Crystal record: MgYAuIn (F-43m)

The starting structure is that of MgSmCd2 (Fm-3m), with Sm replaced by Y and Cd replaced by equal parts of Au and In in one ordered arrangement.

Structure relaxed by PBE in the program VASP. Also run on that structure: LAK (VASP). Relaxed separately: the machine-learned potential PET-OMat-S.

Computing times, on virtual CPUs of a shared server
Method | k-points | One run
PBE (VASP) | 9×9×9 | 42 s on 1 CPU
LAK (VASP) | 9×9×9 | 4.6 min on 1 CPU
PET-OMat-S | n/a | under 1 s on 1 CPU
One run is the wall time to compute the 4-atom cell from scratch, at fixed geometry with those k-points, plus any analysis of its bands, orbitals and charges, which differs between methods.

The density of states is a broadened average over interpolated bands, and can be 20% or more from the value at the Fermi level itself. The Fermi velocity is from interpolated bands, which at times puts it 10 to 20% too low.

data_MgYAuIn
_symmetry_space_group_name_H-M 'F-43m'
_symmetry_Int_Tables_number 216
_cell_length_a 7.106
_cell_length_b 7.106
_cell_length_c 7.106
_cell_angle_alpha 90
_cell_angle_beta 90
_cell_angle_gamma 90
loop_
_atom_site_label
_atom_site_fract_x
_atom_site_fract_y
_atom_site_fract_z
Mg1 0 0 0.5
Y1 0 0 0
In1 0.25 0.25 0.25
Au1 0.25 0.25 0.75

Property | PBE | PET-OMat-S | LAK
Formation energy (eV/atom) | −0.574 | −0.576 | n/a
Volume per atom (Å³) | 22.43 | 22.37 | n/a
Bulk modulus (GPa) | n/a | 66 | n/a
Density of states at E_F (states/eV per atom) | 0.35 | n/a | 0.30
Mean Fermi velocity (10⁵ m/s) | 8.2 | n/a | 9.0

It has no band gap in PBE.

At 0 K, PET-OMat-S finds no imaginary vibration in a supercell of 32 atoms.